Relaxed structures: GaVCGe

In GaVCGe, every V atom was replaced by Nb or Ta. Each began in the structure of GaVCGe, and the atoms and the lattice relaxed within its symmetry.

GaTaCGe (P3m1), held on the lattice of GaVCGe, relaxed in PBE (GPAW):
{"group": "P3m1", "cell": {"a": 3.285, "c": 13.823}, "sites": [["C", "1a", 0, 0, 0.7197], ["C", "1b", "1/3", "2/3", 0.5232], ["Ga", "1b", "1/3", "2/3", 0.1795], ["Ga", "1c", "2/3", "1/3", 0.4856], ["Ge", "1b", "1/3", "2/3", 0.0072], ["Ge", "1c", "2/3", "1/3", 0.3014], ["Ta", "1a", 0, 0, 0.8661], ["Ta", "1b", "1/3", "2/3", 0.6694]]}
